Computed properties of B8N7As (Fmm2)

B8N7As was modelled from B8N7P (Fmm2; itself made from BN by substitution) by replacing P by As.

How was it computed?
We optimised the atoms and lattice with plane-wave rev-vdW-DF2 in VASP, keeping the symmetry. We then ran the hybrid HSE06@PBE (GPAW) and GLLB-SC (GPAW) on the result.

Computing times, on virtual CPUs of a shared server
Method | k-points | One run
rev-vdW-DF2 (VASP) | 7×7×7 | not given
GLLB-SC (GPAW) | 7×7×7 | 11 min on 2 CPUs
HSE06@PBE (GPAW) | 4×4×4 | 18 min on 4 CPUs
One run is the wall time to compute the 16-atom cell from scratch, at fixed geometry with those k-points, plus any analysis of its bands, orbitals and charges, which differs between methods.

A machine-learned potential finds that this structure, once disturbed, distorts and gains at least 268 meV per atom. The HSE06@PBE k-mesh misses a band edge, which was reached by a step of 0.30 eV along the rev-vdW-DF2 bands.

Where are the atoms?
data_B8N7As
_symmetry_space_group_name_H-M 'Fmm2'
_symmetry_Int_Tables_number 42
_cell_length_a 5.267
_cell_length_b 13.305
_cell_length_c 9.122
_cell_angle_alpha 90
_cell_angle_beta 90
_cell_angle_gamma 90
loop_
_atom_site_label
_atom_site_fract_x
_atom_site_fract_y
_atom_site_fract_z
B1 0.25 0.25 0.1255
B2 0.2131 0 0.1124
B3 0 0.2506 0.3751
B4 0 0 0.3747
B5 0 0 0.8993
N1 0.2496 0 0.4579
N2 0 0.2486 0.0419
N3 0 0 0.2083
N4 0.25 0.25 0.292
As1 0 0 0.708

What does the calculation predict?
Property | Method and value
Band gap (eV) | rev-vdW-DF2 gives 1.78, HSE06@PBE gives 2.56, GLLB-SC gives 3.33
Formation energy (eV/atom) | rev-vdW-DF2 gives −0.773
Volume per atom (Å³) | rev-vdW-DF2 gives 9.99

In rev-vdW-DF2 the gap is indirect; the valence edge is mainly As p and B p; the conduction edge is mainly B p.